Tetragonal KPbSb from first principles

This crystal was derived from KCdSb (P4/nmm) by replacing Cd by Pb.

The geometry is from PBEsol (VASP, 450 eV cutoff) under symmetry constraints. Values from the machine-learned potential PET-OMAD-S and LDA (GPAW) follow a separate relaxation.

Computing times, on virtual CPUs of a shared Intel Xeon server
Method | k-points | One run
PBEsol (VASP) | 8×8×5 | not given
LDA (GPAW) | 8×8×5 | 3 min on 4 CPUs
r2SCAN (VASP) | 8×8×5 | not given
HSE06 (VASP) | 5×5×3 | not given
PET-OMAD-S | n/a | under 1 s on 1 CPU
One run is the wall time to compute the 6-atom cell from scratch, at fixed geometry with those k-points, plus any analysis of its bands, orbitals and charges, which differs between methods.

PBEsol: This metal's shear constants change too much with the k-mesh or smearing to give. The density of states is a broadened average over interpolated bands, and can be 20% or more from the value at the Fermi level itself.

Property | PBEsol | PET-OMAD-S | LDA
Formation energy (eV/atom) | −0.247 | −0.267 | −0.261
Volume per atom (Å³) | 37.83 | 38.33 | 35.75
Bulk modulus (GPa) | n/a | 19 | n/a
Density of states at E_F (states/eV per atom) | 0.38 | n/a | 0.37
Highest phonon at Γ (cm⁻¹) | 105 | 107 | 115

It has no band gap in PBEsol.

At 0 K, PET-OMAD-S finds no imaginary vibration in a supercell of 48 atoms.

{"space_group": "P4/nmm (No. 129, origin choice 1)", "abc_angstrom": [5.314, 5.314, 8.037], "angles": [90, 90, 90], "sites": [["K", "2c", 0, 0.5, 0.3406], ["Pb", "2a", 0, 0, 0], ["Sb", "2c", 0.5, 0, 0.2178]]}